Crystal record: CuCd3Zn4O8 (Cm)

This crystal was derived from MgCd3Zn4O8 (Cm; itself made from MgZn7O8 by substitution) by replacing Mg by Cu.

How was it computed?
We optimised the atoms and lattice with plane-wave PBEsol, keeping the symmetry. For comparison we relaxed it with the machine-learned potential MACE-MPA-0.

Computing times, on virtual CPUs of a shared Intel Xeon (Granite Rapids) server
Method | k-points | One run
PBEsol | 6×6×7 | 2.6 min on 16 CPUs
HSE06 | 3×3×4 | 12 min on 6 CPUs
MACE-MPA-0 | n/a | under 1 s on 1 CPU
One run is the wall time to compute the 16-atom cell from scratch, at fixed geometry with those k-points, plus any analysis of its bands, orbitals and charges, which differs between methods.

The density of states is a broadened average over interpolated bands, and can be 20% or more from the value at the Fermi level itself. PBEsol often misses the gap of magnetic compounds like this one. The spins were started parallel, and another order may lie lower.

Where are the atoms?
Monoclinic, Cm (No. 8), with a = 11.968 Å, b = 6.650 Å, c = 5.272 Å, β = 90.6°
O 2a (0.9811, 0, 0.850), 2a (0.3220, 0, 0.373), 2a (0.4885, 0, 0.912), 4b (0.2617, 0.251, 0.874), 4b (0.0925, 0.229, 0.413), 2a (0.8298, 0, 0.377)
Cu 2a (0.9912, 0, 0.478)
Zn 4b (0.2532, 0.250, 0.498), 2a (0.8333, 0, 0.999), 2a (0.3317, 0, 0.998)
Cd 4b (0.0890, 0.238, 0.992), 2a (0.4962, 0, 0.492)

What does the calculation predict?
Property | Method and value
Formation energy (eV/atom) | PBEsol gives −1.120, MACE-MPA-0 gives −1.248
Spin moment per atom (μB) | PBEsol gives 0.06
Volume per atom (Å³) | PBEsol gives 13.11, MACE-MPA-0 gives 13.86
Bulk modulus (GPa) | MACE-MPA-0 gives 106
Density of states within 0.4 eV of E_F (states/eV per atom) | PBEsol gives 0.22

It has no band gap in PBEsol, and the states at the Fermi level are mainly Cu d and O p. r2SCAN in a DFT program has no result, as it didn't converge within the allowed steps.

What is known of its stability?
At 0 K, MACE-MPA-0 finds no imaginary vibration in a supercell of 32 atoms.